Relaxed structures: Sn2GeSi

In Sn2GeSi, one Sn atom in 16 (next to 1 Ge and 3 Sn) was replaced by In, Sb or Bi. All runs used one cell of 32 atoms, in which the atoms and the lattice relaxed.

Sn2GeSi (P63mc), relaxed in HSE06:
{"group": "P6_3mc", "cell": {"a": 4.264, "c": 14.216}, "sites": [["Ge", "2a", 0, 0, 0.1013], ["Si", "2b", "1/3", "2/3", 0.65], ["Sn", "2a", 0, 0, 0.4155], ["Sn", "2b", "1/3", "2/3", 0.8333]]}

In substituting for Sn (next to 1 Ge and 3 Sn) in Sn2GeSi (P63mc), 1 in 16, relaxed in r2SCAN:
{"group": "P3m1", "cell": {"a": 8.471, "c": 14.353}, "sites": [["Ge", "1a", 0, 0, 0.0999], ["Ge", "1a", 0, 0, 0.604], ["Ge", "3d", 0.0003, 0.5002, 0.1015], ["Ge", "3d", 0.5001, 0.0003, 0.6005], ["In", "1a", 0, 0, 0.4241], ["Si", "1b", "1/3", "2/3", 0.1515], ["Si", "1c", "2/3", "1/3", 0.6499], ["Si", "3d", 0.1664, 0.3328, 0.6504], ["Si", "3d", 0.334, 0.167, 0.1492], ["Sn", "1a", 0, 0, 0.9155], ["Sn", "1b", "1/3", "2/3", 0.3342], ["Sn", "1c", "2/3", "1/3", 0.832], ["Sn", "3d", 0, 0.5, 0.9175], ["Sn", "3d", 0.1675, 0.335, 0.8318], ["Sn", "3d", 0.3236, 0.1618, 0.3301], ["Sn", "3d", 0.5028, 0.0057, 0.4153]]}

In substituting for Sn (next to 1 Ge and 3 Sn) in Sn2GeSi (P63mc), 1 in 16, relaxed in PBEsol:
{"group": "P3m1", "cell": {"a": 8.394, "c": 14.399}, "sites": [["Ge", "1a", 0, 0, 0.0999], ["Ge", "1a", 0, 0, 0.6065], ["Ge", "3d", 0.0009, 0.5005, 0.1031], ["Ge", "3d", 0.5003, 0.0006, 0.6001], ["In", "1a", 0, 0, 0.428], ["Si", "1b", "1/3", "2/3", 0.1525], ["Si", "1c", "2/3", "1/3", 0.6488], ["Si", "3d", 0.167, 0.334, 0.6493], ["Si", "3d", 0.3334, 0.1667, 0.1486], ["Sn", "1a", 0, 0, 0.9162], ["Sn", "1b", "1/3", "2/3", 0.334], ["Sn", "1c", "2/3", "1/3", 0.8298], ["Sn", "3d", 0.1683, 0.3366, 0.8296], ["Sn", "3d", 0.3204, 0.1602, 0.3283], ["Sn", "3d", 0.5002, 0.0005, 0.92], ["Sn", "3d", 0.5037, 0.0074, 0.4158]]}

In substituting for Sn (next to 1 Ge and 3 Sn) in Sn2GeSi (P63mc), 1 in 16, relaxed in HSE06:
{"group": "P3m1", "cell": {"a": 8.471, "c": 14.326}, "sites": [["Ge", "1a", 0, 0, 0.0995], ["Ge", "1a", 0, 0, 0.6043], ["Ge", "3d", 0.0002, 0.5001, 0.1013], ["Ge", "3d", 0.5, 0.0001, 0.6006], ["In", "1a", 0, 0, 0.424], ["Si", "1b", "1/3", "2/3", 0.1514], ["Si", "1c", "2/3", "1/3", 0.65], ["Si", "3d", 0.1665, 0.333, 0.6508], ["Si", "3d", 0.334, 0.167, 0.1492], ["Sn", "1a", 0, 0, 0.9148], ["Sn", "1b", "1/3", "2/3", 0.3343], ["Sn", "1c", "2/3", "1/3", 0.8323], ["Sn", "3d", 0.1676, 0.3352, 0.8324], ["Sn", "3d", 0.3239, 0.1619, 0.3301], ["Sn", "3d", 0.5, 0.0001, 0.917], ["Sn", "3d", 0.5028, 0.0056, 0.4151]]}

Sb substituting for Sn (next to 1 Ge and 3 Sn) in Sn2GeSi (P63mc), 1 in 16, relaxed in r2SCAN:
{"group": "P3m1", "cell": {"a": 8.529, "c": 14.256}, "sites": [["Ge", "1a", 0, 0, 0.1023], ["Ge", "1a", 0, 0, 0.6039], ["Ge", "3d", 0.0003, 0.5002, 0.6032], ["Ge", "3d", 0.5002, 0.0003, 0.1012], ["Sb", "1a", 0, 0, 0.4137], ["Si", "1b", "1/3", "2/3", 0.147], ["Si", "1c", "2/3", "1/3", 0.6497], ["Si", "3d", 0.1678, 0.3356, 0.6499], ["Si", "3d", 0.3333, 0.1666, 0.1487], ["Sn", "1a", 0, 0, 0.9167], ["Sn", "1b", "1/3", "2/3", 0.3294], ["Sn", "1c", "2/3", "1/3", 0.8324], ["Sn", "3d", 0.0063, 0.5031, 0.4182], ["Sn", "3d", 0.1663, 0.3326, 0.8328], ["Sn", "3d", 0.3429, 0.1714, 0.332], ["Sn", "3d", 0.5002, 0.0003, 0.9156]]}

Sb substituting for Sn (next to 1 Ge and 3 Sn) in Sn2GeSi (P63mc), 1 in 16, relaxed in PBEsol:
{"group": "P3m1", "cell": {"a": 8.463, "c": 14.262}, "sites": [["Ge", "1a", 0, 0, 0.1042], ["Ge", "1a", 0, 0, 0.6033], ["Ge", "3d", 0.0007, 0.5003, 0.6041], ["Ge", "3d", 0.5006, 0.0012, 0.1024], ["Sb", "1a", 0, 0, 0.4134], ["Si", "1b", "1/3", "2/3", 0.1456], ["Si", "1c", "2/3", "1/3", 0.6482], ["Si", "3d", 0.1675, 0.335, 0.6489], ["Si", "3d", 0.3338, 0.1669, 0.1488], ["Sn", "1a", 0, 0, 0.9191], ["Sn", "1b", "1/3", "2/3", 0.3271], ["Sn", "1c", "2/3", "1/3", 0.8301], ["Sn", "3d", 0.0076, 0.5038, 0.4195], ["Sn", "3d", 0.166, 0.3321, 0.8309], ["Sn", "3d", 0.3446, 0.1723, 0.3312], ["Sn", "3d", 0.5002, 0.0003, 0.9172]]}

Sb substituting for Sn (next to 1 Ge and 3 Sn) in Sn2GeSi (P63mc), 1 in 16, relaxed in HSE06:
{"group": "P3m1", "cell": {"a": 8.534, "c": 14.214}, "sites": [["Ge", "1a", 0, 0, 0.1018], ["Ge", "1a", 0, 0, 0.604], ["Ge", "3d", 0.0001, 0.5, 0.6033], ["Ge", "3d", 0.5001, 0.0001, 0.1009], ["Sb", "1a", 0, 0, 0.4135], ["Si", "1b", "1/3", "2/3", 0.1472], ["Si", "1c", "2/3", "1/3", 0.6504], ["Si", "3d", 0.1678, 0.3355, 0.6503], ["Si", "3d", 0.3331, 0.1666, 0.1486], ["Sn", "1a", 0, 0, 0.9158], ["Sn", "1b", "1/3", "2/3", 0.3298], ["Sn", "1c", "2/3", "1/3", 0.8333], ["Sn", "3d", 0.006, 0.503, 0.4177], ["Sn", "3d", 0.1663, 0.3326, 0.8335], ["Sn", "3d", 0.3423, 0.1712, 0.3323], ["Sn", "3d", 0.5001, 0.0002, 0.9148]]}

Bi substituting for Sn (next to 1 Ge and 3 Sn) in Sn2GeSi (P63mc), 1 in 16, relaxed in r2SCAN:
{"group": "P3m1", "cell": {"a": 8.536, "c": 14.315}, "sites": [["Bi", "1a", 0, 0, 0.414], ["Ge", "1a", 0, 0, 0.1024], ["Ge", "1a", 0, 0, 0.6085], ["Ge", "3d", 0.5001, 0.0001, 0.6031], ["Ge", "3d", 0.5004, 0.0007, 0.1006], ["Si", "1b", "1/3", "2/3", 0.147], ["Si", "1c", "2/3", "1/3", 0.6501], ["Si", "3d", 0.1679, 0.3358, 0.6514], ["Si", "3d", 0.335, 0.1675, 0.1479], ["Sn", "1a", 0, 0, 0.917], ["Sn", "1b", "1/3", "2/3", 0.3292], ["Sn", "1c", "2/3", "1/3", 0.8324], ["Sn", "3d", 0.0061, 0.5031, 0.4181], ["Sn", "3d", 0.1665, 0.3331, 0.8333], ["Sn", "3d", 0.3495, 0.1747, 0.3298], ["Sn", "3d", 0.5002, 0.0004, 0.9158]]}

Bi substituting for Sn (next to 1 Ge and 3 Sn) in Sn2GeSi (P63mc), 1 in 16, relaxed in PBEsol:
{"group": "P3m1", "cell": {"a": 8.458, "c": 14.35}, "sites": [["Bi", "1a", 0, 0, 0.4142], ["Ge", "1a", 0, 0, 0.1041], ["Ge", "1a", 0, 0, 0.6083], ["Ge", "3d", 0.0005, 0.5002, 0.6042], ["Ge", "3d", 0.5007, 0.0015, 0.1015], ["Si", "1b", "1/3", "2/3", 0.1453], ["Si", "1c", "2/3", "1/3", 0.6488], ["Si", "3d", 0.1677, 0.3354, 0.6506], ["Si", "3d", 0.3353, 0.1677, 0.1478], ["Sn", "1a", 0, 0, 0.9193], ["Sn", "1b", "1/3", "2/3", 0.3263], ["Sn", "1c", "2/3", "1/3", 0.8299], ["Sn", "3d", 0.0079, 0.504, 0.4199], ["Sn", "3d", 0.1663, 0.3327, 0.8313], ["Sn", "3d", 0.3519, 0.1759, 0.3284], ["Sn", "3d", 0.5003, 0.0006, 0.9175]]}

Bi substituting for Sn (next to 1 Ge and 3 Sn) in Sn2GeSi (P63mc), 1 in 16, relaxed in HSE06:
{"group": "P3m1", "cell": {"a": 8.542, "c": 14.267}, "sites": [["Bi", "1a", 0, 0, 0.4136], ["Ge", "1a", 0, 0, 0.102], ["Ge", "1a", 0, 0, 0.6084], ["Ge", "3d", 0.5001, 0.0003, 0.6032], ["Ge", "3d", 0.5003, 0.0007, 0.1002], ["Si", "1b", "1/3", "2/3", 0.147], ["Si", "1c", "2/3", "1/3", 0.6507], ["Si", "3d", 0.1679, 0.3358, 0.6517], ["Si", "3d", 0.3351, 0.1675, 0.1479], ["Sn", "1a", 0, 0, 0.916], ["Sn", "1b", "1/3", "2/3", 0.3297], ["Sn", "1c", "2/3", "1/3", 0.8334], ["Sn", "3d", 0.0061, 0.503, 0.4177], ["Sn", "3d", 0.1665, 0.333, 0.834], ["Sn", "3d", 0.3491, 0.1745, 0.3302], ["Sn", "3d", 0.5002, 0.0003, 0.9149]]}
